Relaxed structures: In2NP

One point defect at a time was put into In2NP: N vacancy (site 2 of 2); P vacancy (site 2 of 2); In vacancy (next to 4 P). The perfect cell has 32 atoms. Its lattice was held, and the atoms relaxed.

In2NP (R3m), relaxed in PBE (Quantum ESPRESSO):
{"group": "R3m", "cell": {"a": 3.875, "c": 38.52}, "sites": [["In", "3a", 0, 0, 0.0116], ["In", "3a", 0, 0, 0.2508], ["In", "3a", 0, 0, 0.4892], ["In", "3a", 0, 0, 0.7504], ["N", "3a", 0, 0, 0.0682], ["N", "3a", 0, 0, 0.807], ["P", "3a", 0, 0, 0.3166], ["P", "3a", 0, 0, 0.5562]]}

A neutral N vacancy (site 2 of 2) in In2NP (R3m), 32-atom cell, relaxed in PBE (Quantum ESPRESSO):
{"group": "R3m", "cell": {"a": 7.75, "c": 38.52}, "sites": [["In", "3a", 0, 0, 0.0115], ["In", "3a", 0, 0, 0.2515], ["In", "3a", 0, 0, 0.4894], ["In", "3a", 0, 0, 0.7562], ["In", "9b", 0.1672, 0.3343, 0.5837], ["In", "9b", 0.1673, 0.3346, 0.0831], ["In", "9b", 0.1683, 0.3366, 0.3455], ["In", "9b", 0.1755, 0.3509, 0.8214], ["N", "3a", 0, 0, 0.068], ["N", "9b", 0.167, 0.334, 0.14], ["N", "9b", 0.1672, 0.3344, 0.402], ["P", "3a", 0, 0, 0.3178], ["P", "3a", 0, 0, 0.5561], ["P", "9b", 0, 0.5, 0.3163], ["P", "9b", 0.1673, 0.3347, 0.8888]]}

A neutral P vacancy (site 2 of 2) in In2NP (R3m), 32-atom cell, spin-polarized, relaxed in PBE (Quantum ESPRESSO):
{"group": "R3m", "cell": {"a": 7.75, "c": 38.52}, "sites": [["In", "3a", 0, 0, 0.2485], ["In", "3a", 0, 0, 0.5116], ["In", "3a", 0, 0, 0.7433], ["In", "3a", 0, 0, 0.9894], ["In", "9b", 0.0007, 0.5004, 0.2508], ["In", "9b", 0.0016, 0.5008, 0.9887], ["In", "9b", 0.0047, 0.5024, 0.7524], ["In", "9b", 0.0357, 0.5179, 0.5114], ["N", "3a", 0, 0, 0.3057], ["N", "3a", 0, 0, 0.5684], ["N", "9b", 0.0004, 0.5002, 0.3075], ["N", "9b", 0.0038, 0.5019, 0.5679], ["P", "3a", 0, 0, 0.0565], ["P", "9b", 0.0056, 0.5028, 0.8182], ["P", "9b", 0.0112, 0.5056, 0.0567]]}

A neutral In vacancy (next to 4 P) in In2NP (R3m), 32-atom cell, spin-polarized, relaxed in PBE (Quantum ESPRESSO):
{"group": "R3m", "cell": {"a": 7.75, "c": 38.52}, "sites": [["In", "3a", 0, 0, 0.2517], ["In", "3a", 0, 0, 0.5111], ["In", "3a", 0, 0, 0.9889], ["In", "9b", 0.0012, 0.5006, 0.251], ["In", "9b", 0.0142, 0.5071, 0.5117], ["In", "9b", 0.1678, 0.3355, 0.3254], ["In", "9b", 0.1735, 0.347, 0.0806], ["N", "3a", 0, 0, 0.309], ["N", "3a", 0, 0, 0.5676], ["N", "9b", 0.1668, 0.3336, 0.6406], ["N", "9b", 0.1671, 0.3342, 0.9015], ["P", "3a", 0, 0, 0.0557], ["P", "3a", 0, 0, 0.8099], ["P", "9b", 0.003, 0.5015, 0.8152], ["P", "9b", 0.2013, 0.4026, 0.3923]]}
